Relaxed structures: SnSSe

The S and Se atoms of SnSSe were arranged in different patterns on the sites that they share. All patterns used one cell of 15 atoms with 10 of these sites, and the atoms and the lattice relaxed.

SnSSe (P3m1), P3m1 order with 40% unlike pairs, relaxed in r2SCAN+D3(BJ) (VASP):
{"group": "P3m1", "cell": {"a": 3.743, "c": 30.423}, "sites": [["S", "1a", 0, 0, 0.0468], ["S", "1a", 0, 0, 0.2471], ["S", "1b", "1/3", "2/3", 0.5522], ["S", "1b", "1/3", "2/3", 0.7522], ["S", "1b", "1/3", "2/3", 0.9526], ["Se", "1a", 0, 0, 0.4522], ["Se", "1a", 0, 0, 0.652], ["Se", "1a", 0, 0, 0.852], ["Se", "1b", "1/3", "2/3", 0.1474], ["Se", "1b", "1/3", "2/3", 0.347], ["Sn", "1c", "2/3", "1/3", 0.1998], ["Sn", "1c", "2/3", "1/3", 0.3997], ["Sn", "1c", "2/3", "1/3", 0.5996], ["Sn", "1c", "2/3", "1/3", 0.7996], ["Sn", "1c", "2/3", "1/3", 0.9997]]}

SnSSe (P3m1), P3m1 order with 40% unlike pairs, relaxed in rev-vdW-DF2 (VASP):
{"group": "P3m1", "cell": {"a": 3.776, "c": 29.916}, "sites": [["S", "1a", 0, 0, 0.0484], ["S", "1a", 0, 0, 0.2489], ["S", "1b", "1/3", "2/3", 0.5504], ["S", "1b", "1/3", "2/3", 0.7504], ["S", "1b", "1/3", "2/3", 0.9511], ["Se", "1a", 0, 0, 0.454], ["Se", "1a", 0, 0, 0.6535], ["Se", "1a", 0, 0, 0.8535], ["Se", "1b", "1/3", "2/3", 0.1459], ["Se", "1b", "1/3", "2/3", 0.3453], ["Sn", "1c", "2/3", "1/3", 0.2], ["Sn", "1c", "2/3", "1/3", 0.3997], ["Sn", "1c", "2/3", "1/3", 0.5994], ["Sn", "1c", "2/3", "1/3", 0.7994], ["Sn", "1c", "2/3", "1/3", 0.9998]]}

SnSSe (P3m1), P3m1 order with 50% unlike pairs, relaxed in r2SCAN+D3(BJ) (VASP):
{"group": "P3m1", "cell": {"a": 3.743, "c": 6.083}, "sites": [["S", "1a", 0, 0, 0.7723], ["Se", "1b", "1/3", "2/3", 0.2714], ["Sn", "1c", "2/3", "1/3", 0.0099]]}

SnSSe (P3m1), P3m1 order with 50% unlike pairs, relaxed in rev-vdW-DF2 (VASP):
{"group": "P3m1", "cell": {"a": 3.776, "c": 5.982}, "sites": [["S", "1a", 0, 0, 0.7642], ["Se", "1b", "1/3", "2/3", 0.2797], ["Sn", "1c", "2/3", "1/3", 0.0097]]}

SnSSe (P3m1), P3m1 order with 20% unlike pairs, relaxed in r2SCAN+D3(BJ) (VASP):
{"group": "P3m1", "cell": {"a": 3.743, "c": 30.408}, "sites": [["S", "1a", 0, 0, 0.0522], ["S", "1a", 0, 0, 0.2436], ["S", "1a", 0, 0, 0.4444], ["S", "1b", "1/3", "2/3", 0.1493], ["S", "1b", "1/3", "2/3", 0.5413], ["Se", "1a", 0, 0, 0.6412], ["Se", "1a", 0, 0, 0.8495], ["Se", "1b", "1/3", "2/3", 0.3446], ["Se", "1b", "1/3", "2/3", 0.7441], ["Se", "1b", "1/3", "2/3", 0.9524], ["Sn", "1c", "2/3", "1/3", 0.0048], ["Sn", "1c", "2/3", "1/3", 0.1964], ["Sn", "1c", "2/3", "1/3", 0.397], ["Sn", "1c", "2/3", "1/3", 0.5887], ["Sn", "1c", "2/3", "1/3", 0.7968]]}

SnSSe (P3m1), P3m1 order with 20% unlike pairs, relaxed in rev-vdW-DF2 (VASP):
{"group": "P3m1", "cell": {"a": 3.776, "c": 29.901}, "sites": [["S", "1a", 0, 0, 0.0543], ["S", "1a", 0, 0, 0.2452], ["S", "1a", 0, 0, 0.446], ["S", "1b", "1/3", "2/3", 0.1479], ["S", "1b", "1/3", "2/3", 0.5393], ["Se", "1a", 0, 0, 0.6424], ["Se", "1a", 0, 0, 0.8512], ["Se", "1b", "1/3", "2/3", 0.343], ["Se", "1b", "1/3", "2/3", 0.7423], ["Se", "1b", "1/3", "2/3", 0.9512], ["Sn", "1c", "2/3", "1/3", 0.0054], ["Sn", "1c", "2/3", "1/3", 0.1965], ["Sn", "1c", "2/3", "1/3", 0.3971], ["Sn", "1c", "2/3", "1/3", 0.5881], ["Sn", "1c", "2/3", "1/3", 0.7967]]}

SnSSe (P3m1), P3m1 order with 10% unlike pairs, relaxed in r2SCAN+D3(BJ) (VASP):
{"group": "P3m1", "cell": {"a": 3.743, "c": 30.403}, "sites": [["S", "1a", 0, 0, 0.0501], ["S", "1a", 0, 0, 0.2417], ["S", "1b", "1/3", "2/3", 0.1475], ["S", "1b", "1/3", "2/3", 0.3386], ["S", "1b", "1/3", "2/3", 0.9558], ["Se", "1a", 0, 0, 0.4384], ["Se", "1a", 0, 0, 0.6469], ["Se", "1a", 0, 0, 0.8553], ["Se", "1b", "1/3", "2/3", 0.5416], ["Se", "1b", "1/3", "2/3", 0.75], ["Sn", "1c", "2/3", "1/3", 0.003], ["Sn", "1c", "2/3", "1/3", 0.1946], ["Sn", "1c", "2/3", "1/3", 0.3859], ["Sn", "1c", "2/3", "1/3", 0.5943], ["Sn", "1c", "2/3", "1/3", 0.8027]]}

SnSSe (P3m1), P3m1 order with 10% unlike pairs, relaxed in rev-vdW-DF2 (VASP):
{"group": "P3m1", "cell": {"a": 3.776, "c": 29.898}, "sites": [["S", "1a", 0, 0, 0.0517], ["S", "1a", 0, 0, 0.2431], ["S", "1b", "1/3", "2/3", 0.146], ["S", "1b", "1/3", "2/3", 0.3366], ["S", "1b", "1/3", "2/3", 0.9545], ["Se", "1a", 0, 0, 0.4397], ["Se", "1a", 0, 0, 0.6486], ["Se", "1a", 0, 0, 0.8574], ["Se", "1b", "1/3", "2/3", 0.5397], ["Se", "1b", "1/3", "2/3", 0.7485], ["Sn", "1c", "2/3", "1/3", 0.0032], ["Sn", "1c", "2/3", "1/3", 0.1946], ["Sn", "1c", "2/3", "1/3", 0.3855], ["Sn", "1c", "2/3", "1/3", 0.5942], ["Sn", "1c", "2/3", "1/3", 0.803]]}
